Relaxed structures: MnNi2Al3

In MnNi2Al3, every Mn atom was replaced by Cr, Fe or Pt. Each began in the structure of MnNi2Al3, and the atoms and the lattice relaxed within its symmetry.

MnNi2Al3 (P4/mmm), spin-polarized, relaxed in r2SCAN (VASP):
{"group": "P4/mmm", "cell": {"a": 2.82, "c": 9.363}, "sites": [["Al", "1d", 0.5, 0.5, 0.5], ["Al", "2h", 0.5, 0.5, 0.1866], ["Mn", "1a", 0, 0, 0], ["Ni", "2g", 0, 0, 0.3445]]}

CrNi2Al3 (P4/mmm), spin-polarized, not the ground state, relaxed in PBEsol (VASP):
{"group": "P4/mmm", "cell": {"a": 2.848, "c": 9.059}, "sites": [["Al", "1d", 0.5, 0.5, 0.5], ["Al", "2h", 0.5, 0.5, 0.1798], ["Cr", "1a", 0, 0, 0], ["Ni", "2g", 0, 0, 0.3408]]}

FeNi2Al3 (P4/mmm), relaxed in PBEsol (VASP):
{"group": "P4/mmm", "cell": {"a": 2.889, "c": 8.357}, "sites": [["Al", "1d", 0.5, 0.5, 0.5], ["Al", "2h", 0.5, 0.5, 0.161], ["Fe", "1a", 0, 0, 0], ["Ni", "2g", 0, 0, 0.3358]]}

PtNi2Al3 (P4/mmm), relaxed in r2SCAN (VASP):
{"group": "P4/mmm", "cell": {"a": 2.935, "c": 8.799}, "sites": [["Al", "1d", 0.5, 0.5, 0.5], ["Al", "2h", 0.5, 0.5, 0.1848], ["Ni", "2g", 0, 0, 0.3402], ["Pt", "1a", 0, 0, 0]]}

PtNi2Al3 (P4/mmm), relaxed in PBEsol (VASP):
{"group": "P4/mmm", "cell": {"a": 2.927, "c": 8.832}, "sites": [["Al", "1d", 0.5, 0.5, 0.5], ["Al", "2h", 0.5, 0.5, 0.1848], ["Ni", "2g", 0, 0, 0.3405], ["Pt", "1a", 0, 0, 0]]}

PtNi2Al3 (P4/mmm), held on the lattice of MnNi2Al3, relaxed in r2SCAN (VASP):
{"group": "P4/mmm", "cell": {"a": 2.819, "c": 9.366}, "sites": [["Al", "1d", 0.5, 0.5, 0.5], ["Al", "2h", 0.5, 0.5, 0.188], ["Ni", "2g", 0, 0, 0.3444], ["Pt", "1a", 0, 0, 0]]}

PtNi2Al3 (P4/mmm), held on the lattice of MnNi2Al3, relaxed in PBEsol (VASP):
{"group": "P4/mmm", "cell": {"a": 2.801, "c": 9.184}, "sites": [["Al", "1d", 0.5, 0.5, 0.5], ["Al", "2h", 0.5, 0.5, 0.1882], ["Ni", "2g", 0, 0, 0.3441], ["Pt", "1a", 0, 0, 0]]}
